Relaxed structures: TiSi4TaC6

In TiSi4TaC6, one Si atom in 16 (site 1 of 4) was replaced by P, Ga or Ge. All runs used one cell of 48 atoms, in which the atoms and the lattice relaxed.

TiSi4TaC6 (P3m1), relaxed in r2SCAN:
{"group": "P3m1", "cell": {"a": 3.16, "c": 15.87}, "sites": [["C", "1a", 0, 0, 0.2073], ["C", "1a", 0, 0, 0.5433], ["C", "1b", "1/3", "2/3", 0.3877], ["C", "1b", "1/3", "2/3", 0.8588], ["C", "1c", "2/3", "1/3", 0.0511], ["C", "1c", "2/3", "1/3", 0.701], ["Si", "1a", 0, 0, 0.6634], ["Si", "1b", "1/3", "2/3", 0.505], ["Si", "1c", "2/3", "1/3", 0.1727], ["Si", "1c", "2/3", "1/3", 0.8215], ["Ta", "1b", "1/3", "2/3", 0.9943], ["Ti", "1a", 0, 0, 0.3401]]}

TiSi4TaC6 (P3m1), relaxed in PBEsol:
{"group": "P3m1", "cell": {"a": 3.153, "c": 15.835}, "sites": [["C", "1a", 0, 0, 0.2074], ["C", "1a", 0, 0, 0.5431], ["C", "1b", "1/3", "2/3", 0.3872], ["C", "1b", "1/3", "2/3", 0.8592], ["C", "1c", "2/3", "1/3", 0.051], ["C", "1c", "2/3", "1/3", 0.7011], ["Si", "1a", 0, 0, 0.6635], ["Si", "1b", "1/3", "2/3", 0.5048], ["Si", "1c", "2/3", "1/3", 0.1732], ["Si", "1c", "2/3", "1/3", 0.8218], ["Ta", "1b", "1/3", "2/3", 0.9941], ["Ti", "1a", 0, 0, 0.3398]]}

TiSi4TaC6 (P3m1), relaxed in HSE06:
{"group": "P3m1", "cell": {"a": 3.156, "c": 15.819}, "sites": [["C", "1a", 0, 0, 0.457], ["C", "1a", 0, 0, 0.7922], ["C", "1b", "1/3", "2/3", 0.1411], ["C", "1b", "1/3", "2/3", 0.6129], ["C", "1c", "2/3", "1/3", 0.2992], ["C", "1c", "2/3", "1/3", 0.9489], ["Si", "1a", 0, 0, 0.3366], ["Si", "1b", "1/3", "2/3", 0.4951], ["Si", "1c", "2/3", "1/3", 0.1785], ["Si", "1c", "2/3", "1/3", 0.8271], ["Ta", "1b", "1/3", "2/3", 0.0054], ["Ti", "1a", 0, 0, 0.6597]]}

P substituting for Si (site 1 of 4) in TiSi4TaC6 (P3m1), 1 in 16, relaxed in r2SCAN:
{"group": "P3m1", "cell": {"a": 6.299, "c": 15.934}, "sites": [["C", "1a", 0, 0, 0.0528], ["C", "1a", 0, 0, 0.703], ["C", "1b", "1/3", "2/3", 0.389], ["C", "1b", "1/3", "2/3", 0.8578], ["C", "1c", "2/3", "1/3", 0.2078], ["C", "1c", "2/3", "1/3", 0.5435], ["C", "3d", 0.1661, 0.3322, 0.5439], ["C", "3d", 0.1668, 0.3336, 0.2081], ["C", "3d", 0.3233, 0.1616, 0.8561], ["C", "3d", 0.3333, 0.1666, 0.3884], ["C", "3d", 0.5, 0, 0.7005], ["C", "3d", 0.5001, 0.0002, 0.0519], ["P", "1a", 0, 0, 0.8188], ["Si", "1a", 0, 0, 0.1738], ["Si", "1b", "1/3", "2/3", 0.5053], ["Si", "1c", "2/3", "1/3", 0.6625], ["Si", "3d", 0, 0.5, 0.1731], ["Si", "3d", 0.0045, 0.5023, 0.8202], ["Si", "3d", 0.1679, 0.3358, 0.6628], ["Si", "3d", 0.3335, 0.1668, 0.5048], ["Ta", "1b", "1/3", "2/3", 0.9948], ["Ta", "3d", 0.3322, 0.1661, 0.9954], ["Ti", "1c", "2/3", "1/3", 0.3398], ["Ti", "3d", 0.1668, 0.3335, 0.34]]}

P substituting for Si (site 1 of 4) in TiSi4TaC6 (P3m1), 1 in 16, relaxed in PBEsol:
{"group": "P3m1", "cell": {"a": 6.283, "c": 15.899}, "sites": [["C", "1a", 0, 0, 0.0529], ["C", "1a", 0, 0, 0.7034], ["C", "1b", "1/3", "2/3", 0.3886], ["C", "1b", "1/3", "2/3", 0.8583], ["C", "1c", "2/3", "1/3", 0.2077], ["C", "1c", "2/3", "1/3", 0.5433], ["C", "3d", 0.1661, 0.3322, 0.5439], ["C", "3d", 0.1669, 0.3339, 0.2081], ["C", "3d", 0.3225, 0.1613, 0.8565], ["C", "3d", 0.3334, 0.1667, 0.3879], ["C", "3d", 0.5001, 0.0001, 0.7008], ["C", "3d", 0.5003, 0.0006, 0.0515], ["P", "1a", 0, 0, 0.8191], ["Si", "1a", 0, 0, 0.1745], ["Si", "1b", "1/3", "2/3", 0.5052], ["Si", "1c", "2/3", "1/3", 0.6627], ["Si", "3d", 0.0041, 0.5021, 0.8207], ["Si", "3d", 0.1678, 0.3356, 0.6631], ["Si", "3d", 0.3335, 0.1668, 0.5047], ["Si", "3d", 0.5, 0.0001, 0.1734], ["Ta", "1b", "1/3", "2/3", 0.9943], ["Ta", "3d", 0.3315, 0.1657, 0.9949], ["Ti", "1c", "2/3", "1/3", 0.3394], ["Ti", "3d", 0.1668, 0.3336, 0.3396]]}

P substituting for Si (site 1 of 4) in TiSi4TaC6 (P3m1), 1 in 16, relaxed in HSE06:
{"group": "P3m1", "cell": {"a": 6.287, "c": 15.888}, "sites": [["C", "1a", 0, 0, 0.0529], ["C", "1a", 0, 0, 0.7031], ["C", "1b", "1/3", "2/3", 0.3884], ["C", "1b", "1/3", "2/3", 0.8577], ["C", "1c", "2/3", "1/3", 0.2084], ["C", "1c", "2/3", "1/3", 0.5431], ["C", "3d", 0.1661, 0.3321, 0.5437], ["C", "3d", 0.1668, 0.3337, 0.2087], ["C", "3d", 0.3227, 0.1613, 0.8559], ["C", "3d", 0.3333, 0.1666, 0.3878], ["C", "3d", 0.5, 0.0001, 0.7003], ["C", "3d", 0.5001, 0.0002, 0.0521], ["P", "1a", 0, 0, 0.8188], ["Si", "1a", 0, 0, 0.1739], ["Si", "1b", "1/3", "2/3", 0.5052], ["Si", "1c", "2/3", "1/3", 0.6624], ["Si", "3d", 0, 0.5, 0.1732], ["Si", "3d", 0.0043, 0.5022, 0.8202], ["Si", "3d", 0.1678, 0.3356, 0.6628], ["Si", "3d", 0.3335, 0.1668, 0.5047], ["Ta", "1b", "1/3", "2/3", 0.9949], ["Ta", "3d", 0.3321, 0.1661, 0.9956], ["Ti", "1c", "2/3", "1/3", 0.34], ["Ti", "3d", 0.1668, 0.3336, 0.3401]]}

Ga substituting for Si (site 1 of 4) in TiSi4TaC6 (P3m1), 1 in 16, relaxed in r2SCAN:
{"group": "P3m1", "cell": {"a": 6.352, "c": 15.82}, "sites": [["C", "1a", 0, 0, 0.0515], ["C", "1a", 0, 0, 0.6968], ["C", "1b", "1/3", "2/3", 0.3865], ["C", "1b", "1/3", "2/3", 0.8596], ["C", "1c", "2/3", "1/3", 0.2066], ["C", "1c", "2/3", "1/3", 0.543], ["C", "3d", 0.1669, 0.3337, 0.207], ["C", "3d", 0.1672, 0.3344, 0.5424], ["C", "3d", 0.3336, 0.1668, 0.387], ["C", "3d", 0.3528, 0.1764, 0.8626], ["C", "3d", 0.5, 0, 0.0503], ["C", "3d", 0.5001, 0.0001, 0.7013], ["Ga", "1a", 0, 0, 0.8254], ["Si", "1a", 0, 0, 0.1722], ["Si", "1b", "1/3", "2/3", 0.5043], ["Si", "1c", "2/3", "1/3", 0.6637], ["Si", "3d", 0.1662, 0.3324, 0.6634], ["Si", "3d", 0.3333, 0.1667, 0.5048], ["Si", "3d", 0.5001, 0.0003, 0.1725], ["Si", "3d", 0.5008, 0.0016, 0.8223], ["Ta", "1b", "1/3", "2/3", 0.995], ["Ta", "3d", 0.3326, 0.1663, 0.9929], ["Ti", "1c", "2/3", "1/3", 0.34], ["Ti", "3d", 0.1667, 0.3333, 0.3403]]}

Ga substituting for Si (site 1 of 4) in TiSi4TaC6 (P3m1), 1 in 16, relaxed in PBEsol:
{"group": "P3m1", "cell": {"a": 6.335, "c": 15.789}, "sites": [["C", "1a", 0, 0, 0.0515], ["C", "1a", 0, 0, 0.6971], ["C", "1b", "1/3", "2/3", 0.386], ["C", "1b", "1/3", "2/3", 0.8597], ["C", "1c", "2/3", "1/3", 0.2069], ["C", "1c", "2/3", "1/3", 0.5427], ["C", "3d", 0, 0.5, 0.7012], ["C", "3d", 0.0005, 0.5002, 0.0504], ["C", "3d", 0.1668, 0.3336, 0.2072], ["C", "3d", 0.1671, 0.3343, 0.5422], ["C", "3d", 0.3336, 0.1668, 0.3865], ["C", "3d", 0.3529, 0.1764, 0.8626], ["Ga", "1a", 0, 0, 0.826], ["Si", "1a", 0, 0, 0.1727], ["Si", "1b", "1/3", "2/3", 0.5041], ["Si", "1c", "2/3", "1/3", 0.6637], ["Si", "3d", 0.1663, 0.3326, 0.6634], ["Si", "3d", 0.3333, 0.1666, 0.5046], ["Si", "3d", 0.5001, 0.0001, 0.1732], ["Si", "3d", 0.5005, 0.0011, 0.8223], ["Ta", "1b", "1/3", "2/3", 0.9947], ["Ta", "3d", 0.3333, 0.1666, 0.9928], ["Ti", "1c", "2/3", "1/3", 0.3398], ["Ti", "3d", 0.1666, 0.3333, 0.34]]}

Ga substituting for Si (site 1 of 4) in TiSi4TaC6 (P3m1), 1 in 16, relaxed in HSE06:
{"group": "P3m1", "cell": {"a": 6.344, "c": 15.769}, "sites": [["C", "1a", 0, 0, 0.0521], ["C", "1a", 0, 0, 0.6968], ["C", "1b", "1/3", "2/3", 0.3858], ["C", "1b", "1/3", "2/3", 0.8596], ["C", "1c", "2/3", "1/3", 0.2071], ["C", "1c", "2/3", "1/3", 0.5426], ["C", "3d", 0.167, 0.3341, 0.2076], ["C", "3d", 0.1672, 0.3343, 0.5421], ["C", "3d", 0.3337, 0.1669, 0.3863], ["C", "3d", 0.3539, 0.1769, 0.8628], ["C", "3d", 0.5001, 0.0001, 0.701], ["C", "3d", 0.5004, 0.0007, 0.05], ["Ga", "1a", 0, 0, 0.8257], ["Si", "1a", 0, 0, 0.1726], ["Si", "1b", "1/3", "2/3", 0.5042], ["Si", "1c", "2/3", "1/3", 0.6636], ["Si", "3d", 0.1662, 0.3324, 0.6633], ["Si", "3d", 0.3333, 0.1667, 0.5047], ["Si", "3d", 0.5002, 0.0005, 0.1726], ["Si", "3d", 0.5005, 0.001, 0.8222], ["Ta", "1b", "1/3", "2/3", 0.9955], ["Ta", "3d", 0.3315, 0.1657, 0.993], ["Ti", "1c", "2/3", "1/3", 0.3402], ["Ti", "3d", 0.1667, 0.3334, 0.3406]]}

Ge substituting for Si (site 1 of 4) in TiSi4TaC6 (P3m1), 1 in 16, relaxed in r2SCAN:
{"group": "P3m1", "cell": {"a": 6.335, "c": 15.897}, "sites": [["C", "1a", 0, 0, 0.0515], ["C", "1a", 0, 0, 0.6965], ["C", "1b", "1/3", "2/3", 0.3869], ["C", "1b", "1/3", "2/3", 0.859], ["C", "1c", "2/3", "1/3", 0.2076], ["C", "1c", "2/3", "1/3", 0.543], ["C", "3d", 0.0007, 0.5004, 0.0518], ["C", "3d", 0.1666, 0.3332, 0.2075], ["C", "3d", 0.1671, 0.3342, 0.5424], ["C", "3d", 0.3334, 0.1667, 0.3875], ["C", "3d", 0.3439, 0.172, 0.8608], ["C", "3d", 0.5, 0, 0.7008], ["Ge", "1a", 0, 0, 0.822], ["Si", "1a", 0, 0, 0.1729], ["Si", "1b", "1/3", "2/3", 0.5039], ["Si", "1c", "2/3", "1/3", 0.6631], ["Si", "3d", 0.0001, 0.5001, 0.1732], ["Si", "3d", 0.1673, 0.3346, 0.6622], ["Si", "3d", 0.3335, 0.1668, 0.5045], ["Si", "3d", 0.5001, 0.0002, 0.8216], ["Ta", "1b", "1/3", "2/3", 0.9948], ["Ta", "3d", 0.3343, 0.1671, 0.9954], ["Ti", "1c", "2/3", "1/3", 0.3401], ["Ti", "3d", 0.1666, 0.3331, 0.3401]]}

Ge substituting for Si (site 1 of 4) in TiSi4TaC6 (P3m1), 1 in 16, relaxed in PBEsol:
{"group": "P3m1", "cell": {"a": 6.319, "c": 15.864}, "sites": [["C", "1a", 0, 0, 0.0513], ["C", "1a", 0, 0, 0.6965], ["C", "1b", "1/3", "2/3", 0.3864], ["C", "1b", "1/3", "2/3", 0.8594], ["C", "1c", "2/3", "1/3", 0.2077], ["C", "1c", "2/3", "1/3", 0.5429], ["C", "3d", 0, 0.5, 0.7009], ["C", "3d", 0.0008, 0.5004, 0.0517], ["C", "3d", 0.1666, 0.3332, 0.2077], ["C", "3d", 0.1671, 0.3342, 0.5422], ["C", "3d", 0.3334, 0.1667, 0.387], ["C", "3d", 0.3438, 0.1719, 0.8611], ["Ge", "1a", 0, 0, 0.8222], ["Si", "1a", 0, 0, 0.1733], ["Si", "1b", "1/3", "2/3", 0.5037], ["Si", "1c", "2/3", "1/3", 0.6632], ["Si", "3d", 0.0001, 0.5001, 0.1738], ["Si", "3d", 0.1674, 0.3347, 0.6623], ["Si", "3d", 0.3335, 0.1668, 0.5044], ["Si", "3d", 0.5, 0, 0.8219], ["Ta", "1b", "1/3", "2/3", 0.9946], ["Ta", "3d", 0.3344, 0.1672, 0.9952], ["Ti", "1c", "2/3", "1/3", 0.3398], ["Ti", "3d", 0.1665, 0.3331, 0.3397]]}

Ge substituting for Si (site 1 of 4) in TiSi4TaC6 (P3m1), 1 in 16, relaxed in HSE06:
{"group": "P3m1", "cell": {"a": 6.326, "c": 15.846}, "sites": [["C", "1a", 0, 0, 0.0515], ["C", "1a", 0, 0, 0.6965], ["C", "1b", "1/3", "2/3", 0.3863], ["C", "1b", "1/3", "2/3", 0.859], ["C", "1c", "2/3", "1/3", 0.2081], ["C", "1c", "2/3", "1/3", 0.5427], ["C", "3d", 0.0006, 0.5003, 0.0517], ["C", "3d", 0.1666, 0.3332, 0.2081], ["C", "3d", 0.1671, 0.3342, 0.5421], ["C", "3d", 0.3334, 0.1667, 0.3868], ["C", "3d", 0.3439, 0.1719, 0.8608], ["C", "3d", 0.5, 0, 0.7006], ["Ge", "1a", 0, 0, 0.822], ["Si", "1a", 0, 0, 0.173], ["Si", "1b", "1/3", "2/3", 0.5038], ["Si", "1c", "2/3", "1/3", 0.6631], ["Si", "3d", 0.0001, 0.5, 0.1733], ["Si", "3d", 0.1673, 0.3346, 0.6622], ["Si", "3d", 0.3335, 0.1668, 0.5044], ["Si", "3d", 0.5, 0, 0.8216], ["Ta", "1b", "1/3", "2/3", 0.9952], ["Ta", "3d", 0.3342, 0.1671, 0.9956], ["Ti", "1c", "2/3", "1/3", 0.3403], ["Ti", "3d", 0.1666, 0.3331, 0.3403]]}
